Relaxed structures: NiCu2Zn3

In NiCu2Zn3, a fraction x of the Ni atoms was replaced by Pd. Every composition used one cell of 12 atoms with 2 of these sites, and the atoms and the lattice relaxed.

NiCu2Zn3 (P4/mmm), relaxed in r2SCAN (our DFT code):
{"group": "P4/mmm", "cell": {"a": 2.671, "c": 10.234}, "sites": [["Cu", "2g", 0, 0, 0.3297], ["Ni", "1a", 0, 0, 0], ["Zn", "1d", 0.5, 0.5, 0.5], ["Zn", "2h", 0.5, 0.5, 0.1583]]}

NiCu2Zn3 (P4/mmm), relaxed in PBEsol (our DFT code):
{"group": "P4/mmm", "cell": {"a": 2.635, "c": 10.402}, "sites": [["Cu", "2g", 0, 0, 0.3299], ["Ni", "1a", 0, 0, 0], ["Zn", "1d", 0.5, 0.5, 0.5], ["Zn", "2h", 0.5, 0.5, 0.1585]]}

NiCu2Zn3 (P4/mmm), relaxed in LDA (SIESTA):
{"group": "P4/mmm", "cell": {"a": 2.636, "c": 9.897}, "sites": [["Cu", "2g", 0, 0, 0.3301], ["Ni", "1a", 0, 0, 0], ["Zn", "1d", 0.5, 0.5, 0.5], ["Zn", "2h", 0.5, 0.5, 0.1597]]}

NiPdCu4Zn6 (I4/mmm), relaxed in PBEsol (our DFT code):
{"group": "I4/mmm", "cell": {"a": 4.035, "c": 18.352}, "sites": [["Cu", "4e", 0, 0, 0.1675], ["Cu", "4e", 0, 0, 0.333], ["Ni", "2b", 0, 0, 0.5], ["Pd", "2a", 0, 0, 0], ["Zn", "4d", 0, 0.5, 0.25], ["Zn", "8g", 0, 0.5, 0.0848]]}

NiPdCu4Zn6 (I4/mmm), relaxed in LDA (SIESTA):
{"group": "I4/mmm", "cell": {"a": 4.039, "c": 17.498}, "sites": [["Cu", "4e", 0, 0, 0.1681], ["Cu", "4e", 0, 0, 0.3332], ["Ni", "2b", 0, 0, 0.5], ["Pd", "2a", 0, 0, 0], ["Zn", "4d", 0, 0.5, 0.25], ["Zn", "8g", 0, 0.5, 0.0856]]}

PdCu2Zn3 (P4/mmm), relaxed in PBEsol (our DFT code):
{"group": "P4/mmm", "cell": {"a": 2.967, "c": 8.724}, "sites": [["Cu", "2g", 0, 0, 0.3391], ["Pd", "1a", 0, 0, 0], ["Zn", "1d", 0.5, 0.5, 0.5], ["Zn", "2h", 0.5, 0.5, 0.178]]}

PdCu2Zn3 (P4/mmm), relaxed in LDA (SIESTA):
{"group": "P4/mmm", "cell": {"a": 2.893, "c": 8.773}, "sites": [["Cu", "2g", 0, 0, 0.34], ["Pd", "1a", 0, 0, 0], ["Zn", "1d", 0.5, 0.5, 0.5], ["Zn", "2h", 0.5, 0.5, 0.1793]]}
